Relaxed structures: BaAu3Ga2

In BaAu3Ga2, one Au atom in 18 was replaced by In, Pt or Hg. All runs used one cell of 36 atoms, in which the atoms and the lattice relaxed.

BaAu3Ga2 (P6/mmm), relaxed in r2SCAN:
{"group": "P6/mmm", "cell": {"a": 6.177, "c": 3.952}, "sites": [["Au", "3g", 0, 0.5, 0.5], ["Ba", "1a", 0, 0, 0], ["Ga", "2c", "1/3", "2/3", 0]]}

BaAu3Ga2 (P6/mmm), relaxed in PBEsol:
{"group": "P6/mmm", "cell": {"a": 6.073, "c": 3.966}, "sites": [["Au", "3g", 0, 0.5, 0.5], ["Ba", "1a", 0, 0, 0], ["Ga", "2c", "1/3", "2/3", 0]]}

BaAu3Ga2 (P6/mmm), relaxed in HSEsol:
{"group": "P6/mmm", "cell": {"a": 6.083, "c": 3.945}, "sites": [["Au", "3g", 0, 0.5, 0.5], ["Ba", "1a", 0, 0, 0], ["Ga", "2c", "1/3", "2/3", 0]]}

BaAu3Ga2 (P6/mmm), relaxed in HSE06:
{"group": "P6/mmm", "cell": {"a": 6.172, "c": 3.986}, "sites": [["Au", "3g", 0, 0.5, 0.5], ["Ba", "1a", 0, 0, 0], ["Ga", "2c", "1/3", "2/3", 0]]}

In substituting for Au in BaAu3Ga2 (P6/mmm), 1 in 18, relaxed in r2SCAN:
{"group": "C2/m", "cell": {"a": 17.051, "b": 10.727, "c": 10.056, "beta": 120.84}, "sites": [["Au", "2d", 0, 0.5, 0.5], ["Au", "4e", 0.25, 0.25, 0], ["Au", "4f", 0.25, 0.25, 0.5], ["Au", "4i", 0.16, 0, 0.8332], ["Au", "4i", 0.1618, 0.5, 0.3251], ["Au", "8j", 0.0873, 0.2561, 0.6564], ["Au", "8j", 0.0874, 0.2384, 0.165], ["Ba", "4i", 0.0846, 0.5, 0.9204], ["Ba", "4i", 0.0847, 0, 0.4204], ["Ba", "4i", 0.2478, 0.5, 0.75], ["Ga", "8j", 0.08, 0.3328, 0.4034], ["Ga", "8j", 0.0823, 0.1813, 0.9001], ["Ga", "8j", 0.2499, 0.338, 0.2485], ["In", "2a", 0, 0, 0]]}

In substituting for Au in BaAu3Ga2 (P6/mmm), 1 in 18, relaxed in PBEsol:
{"group": "C2/m", "cell": {"a": 17.206, "b": 10.494, "c": 10.054, "beta": 122.58}, "sites": [["Au", "2d", 0, 0.5, 0.5], ["Au", "4e", 0.25, 0.25, 0], ["Au", "4f", 0.25, 0.25, 0.5], ["Au", "4i", 0.162, 0, 0.8328], ["Au", "4i", 0.1637, 0.5, 0.3291], ["Au", "8j", 0.0858, 0.2428, 0.1659], ["Au", "8j", 0.0864, 0.254, 0.6596], ["Ba", "4i", 0.0837, 0.5, 0.9189], ["Ba", "4i", 0.0838, 0, 0.4194], ["Ba", "4i", 0.2484, 0.5, 0.7506], ["Ga", "8j", 0.0809, 0.333, 0.4081], ["Ga", "8j", 0.0834, 0.1795, 0.9052], ["Ga", "8j", 0.2496, 0.3372, 0.2487], ["In", "2a", 0, 0, 0]]}

In substituting for Au in BaAu3Ga2 (P6/mmm), 1 in 18, relaxed in HSEsol:
{"group": "C2/m", "cell": {"a": 17.042, "b": 10.554, "c": 9.992, "beta": 121.87}, "sites": [["Au", "2d", 0, 0.5, 0.5], ["Au", "4e", 0.25, 0.25, 0], ["Au", "4f", 0.25, 0.25, 0.5], ["Au", "4i", 0.16, 0, 0.8356], ["Au", "4i", 0.1627, 0.5, 0.3318], ["Au", "8j", 0.0878, 0.2419, 0.1638], ["Au", "8j", 0.0884, 0.2545, 0.6572], ["Ba", "4i", 0.084, 0.5, 0.9194], ["Ba", "4i", 0.084, 0, 0.4188], ["Ba", "4i", 0.2479, 0.5, 0.7501], ["Ga", "8j", 0.0784, 0.3307, 0.4025], ["Ga", "8j", 0.081, 0.1828, 0.8996], ["Ga", "8j", 0.2498, 0.3417, 0.2485], ["In", "2a", 0, 0, 0]]}

In substituting for Au in BaAu3Ga2 (P6/mmm), 1 in 18, relaxed in HSE06:
{"group": "C2/m", "cell": {"a": 17.191, "b": 10.725, "c": 10.102, "beta": 121.45}, "sites": [["Au", "2d", 0, 0.5, 0.5], ["Au", "4e", 0.25, 0.25, 0], ["Au", "4f", 0.25, 0.25, 0.5], ["Au", "4i", 0.159, 0, 0.8344], ["Au", "4i", 0.1623, 0.5, 0.3291], ["Au", "8j", 0.0879, 0.2408, 0.1634], ["Au", "8j", 0.0881, 0.2556, 0.6562], ["Ba", "4i", 0.0845, 0.5, 0.92], ["Ba", "4i", 0.0845, 0, 0.4192], ["Ba", "4i", 0.2481, 0.5, 0.7503], ["Ga", "8j", 0.0789, 0.3314, 0.4019], ["Ga", "8j", 0.0811, 0.1832, 0.8985], ["Ga", "8j", 0.25, 0.1592, 0.7515], ["In", "2a", 0, 0, 0]]}

Pt substituting for Au in BaAu3Ga2 (P6/mmm), 1 in 18, relaxed in r2SCAN:
{"group": "C2/m", "cell": {"a": 16.969, "b": 10.611, "c": 10.038, "beta": 120.64}, "sites": [["Au", "2d", 0, 0.5, 0.5], ["Au", "4e", 0.25, 0.25, 0], ["Au", "4f", 0.25, 0.25, 0.5], ["Au", "4i", 0.163, 0.5, 0.3248], ["Au", "4i", 0.1717, 0, 0.8257], ["Au", "8j", 0.0793, 0.247, 0.166], ["Au", "8j", 0.0813, 0.247, 0.6714], ["Ba", "4i", 0.0831, 0.5, 0.9157], ["Ba", "4i", 0.0842, 0, 0.4167], ["Ba", "4i", 0.2498, 0.5, 0.7473], ["Ga", "8j", 0.0845, 0.333, 0.4205], ["Ga", "8j", 0.0858, 0.1547, 0.9222], ["Ga", "8j", 0.2472, 0.3273, 0.249], ["Pt", "2a", 0, 0, 0]]}

Pt substituting for Au in BaAu3Ga2 (P6/mmm), 1 in 18, relaxed in PBEsol:
{"group": "C2/m", "cell": {"a": 16.961, "b": 10.443, "c": 9.994, "beta": 121.47}, "sites": [["Au", "2d", 0, 0.5, 0.5], ["Au", "4e", 0.25, 0.25, 0], ["Au", "4f", 0.25, 0.25, 0.5], ["Au", "4i", 0.1628, 0.5, 0.3228], ["Au", "4i", 0.1715, 0, 0.8258], ["Au", "8j", 0.0794, 0.246, 0.1666], ["Au", "8j", 0.0811, 0.2477, 0.6708], ["Ba", "4i", 0.0831, 0.5, 0.9158], ["Ba", "4i", 0.0841, 0, 0.4167], ["Ba", "4i", 0.2499, 0, 0.2525], ["Ga", "8j", 0.085, 0.3336, 0.4208], ["Ga", "8j", 0.0862, 0.1551, 0.9223], ["Ga", "8j", 0.2475, 0.3266, 0.249], ["Pt", "2a", 0, 0, 0]]}

Pt substituting for Au in BaAu3Ga2 (P6/mmm), 1 in 18, relaxed in HSEsol:
{"group": "C2/m", "cell": {"a": 16.936, "b": 10.422, "c": 9.986, "beta": 121.42}, "sites": [["Au", "2d", 0, 0.5, 0.5], ["Au", "4e", 0.25, 0.25, 0], ["Au", "4f", 0.25, 0.25, 0.5], ["Au", "4i", 0.1644, 0.5, 0.3194], ["Au", "4i", 0.1731, 0, 0.8235], ["Au", "8j", 0.0772, 0.2468, 0.168], ["Au", "8j", 0.0788, 0.2465, 0.672], ["Ba", "4i", 0.083, 0.5, 0.9157], ["Ba", "4i", 0.0842, 0, 0.4169], ["Ba", "4i", 0.2499, 0.5, 0.7469], ["Ga", "8j", 0.0868, 0.3358, 0.4241], ["Ga", "8j", 0.0881, 0.1526, 0.9261], ["Ga", "8j", 0.2474, 0.3228, 0.2486], ["Pt", "2a", 0, 0, 0]]}

Pt substituting for Au in BaAu3Ga2 (P6/mmm), 1 in 18, relaxed in HSE06:
{"group": "C2/m", "cell": {"a": 17.113, "b": 10.572, "c": 10.107, "beta": 121.19}, "sites": [["Au", "2d", 0, 0.5, 0.5], ["Au", "4e", 0.25, 0.25, 0], ["Au", "4f", 0.25, 0.25, 0.5], ["Au", "4i", 0.1634, 0.5, 0.3206], ["Au", "4i", 0.1729, 0, 0.824], ["Au", "8j", 0.0779, 0.2462, 0.1676], ["Au", "8j", 0.0795, 0.2464, 0.6723], ["Ba", "4i", 0.083, 0.5, 0.9157], ["Ba", "4i", 0.0843, 0, 0.4172], ["Ba", "4i", 0.2497, 0.5, 0.7467], ["Ga", "8j", 0.086, 0.3346, 0.4232], ["Ga", "8j", 0.0873, 0.1523, 0.9251], ["Ga", "8j", 0.2472, 0.3242, 0.2487], ["Pt", "2a", 0, 0, 0]]}

Hg substituting for Au in BaAu3Ga2 (P6/mmm), 1 in 18, relaxed in r2SCAN:
{"group": "C2/m", "cell": {"a": 17.028, "b": 10.757, "c": 10.046, "beta": 120.95}, "sites": [["Au", "2d", 0, 0.5, 0.5], ["Au", "4e", 0.25, 0.25, 0], ["Au", "4f", 0.25, 0.25, 0.5], ["Au", "4i", 0.1603, 0, 0.8351], ["Au", "4i", 0.1661, 0.5, 0.3325], ["Au", "8j", 0.0858, 0.2552, 0.6595], ["Au", "8j", 0.0866, 0.2482, 0.1646], ["Ba", "4i", 0.0837, 0, 0.4181], ["Ba", "4i", 0.0844, 0.5, 0.9191], ["Ba", "4i", 0.2496, 0.5, 0.7514], ["Ga", "8j", 0.0815, 0.3335, 0.4081], ["Ga", "8j", 0.0817, 0.179, 0.9054], ["Ga", "8j", 0.2484, 0.1619, 0.7501], ["Hg", "2a", 0, 0, 0]]}

Hg substituting for Au in BaAu3Ga2 (P6/mmm), 1 in 18, relaxed in PBEsol:
{"group": "C2/m", "cell": {"a": 17.121, "b": 10.535, "c": 10.027, "beta": 122.31}, "sites": [["Au", "2d", 0, 0.5, 0.5], ["Au", "4e", 0.25, 0.25, 0], ["Au", "4f", 0.25, 0.25, 0.5], ["Au", "4i", 0.1613, 0, 0.836], ["Au", "4i", 0.1672, 0.5, 0.3355], ["Au", "8j", 0.0855, 0.2534, 0.6611], ["Au", "8j", 0.0863, 0.2503, 0.1652], ["Ba", "4i", 0.0832, 0, 0.4173], ["Ba", "4i", 0.0841, 0.5, 0.9182], ["Ba", "4i", 0.2496, 0.5, 0.7514], ["Ga", "8j", 0.0816, 0.3333, 0.4101], ["Ga", "8j", 0.0817, 0.1782, 0.9077], ["Ga", "8j", 0.2485, 0.1615, 0.75], ["Hg", "2a", 0, 0, 0]]}

Hg substituting for Au in BaAu3Ga2 (P6/mmm), 1 in 18, relaxed in HSEsol:
{"group": "C2/m", "cell": {"a": 17.039, "b": 10.551, "c": 10.0, "beta": 122.09}, "sites": [["Au", "2d", 0, 0.5, 0.5], ["Au", "4e", 0.25, 0.25, 0], ["Au", "4f", 0.25, 0.25, 0.5], ["Au", "4i", 0.16, 0, 0.8377], ["Au", "4i", 0.165, 0.5, 0.3371], ["Au", "8j", 0.0877, 0.254, 0.6595], ["Au", "8j", 0.088, 0.2491, 0.1633], ["Ba", "4i", 0.0836, 0, 0.4171], ["Ba", "4i", 0.0842, 0.5, 0.9181], ["Ba", "4i", 0.2493, 0.5, 0.751], ["Ga", "8j", 0.0791, 0.3306, 0.4051], ["Ga", "8j", 0.0798, 0.1804, 0.9027], ["Ga", "8j", 0.2489, 0.1573, 0.7504], ["Hg", "2a", 0, 0, 0]]}

Hg substituting for Au in BaAu3Ga2 (P6/mmm), 1 in 18, relaxed in HSE06:
{"group": "C2/m", "cell": {"a": 17.202, "b": 10.727, "c": 10.112, "beta": 121.74}, "sites": [["Au", "2d", 0, 0.5, 0.5], ["Au", "4e", 0.25, 0.25, 0], ["Au", "4f", 0.25, 0.25, 0.5], ["Au", "4i", 0.1596, 0, 0.8367], ["Au", "4i", 0.1649, 0.5, 0.3352], ["Au", "8j", 0.0874, 0.2547, 0.6591], ["Au", "8j", 0.0876, 0.2485, 0.1633], ["Ba", "4i", 0.0838, 0, 0.4176], ["Ba", "4i", 0.0844, 0.5, 0.9187], ["Ba", "4i", 0.2493, 0.5, 0.7512], ["Ga", "8j", 0.0797, 0.3313, 0.4054], ["Ga", "8j", 0.0803, 0.1806, 0.9028], ["Ga", "8j", 0.2488, 0.1586, 0.7504], ["Hg", "2a", 0, 0, 0]]}
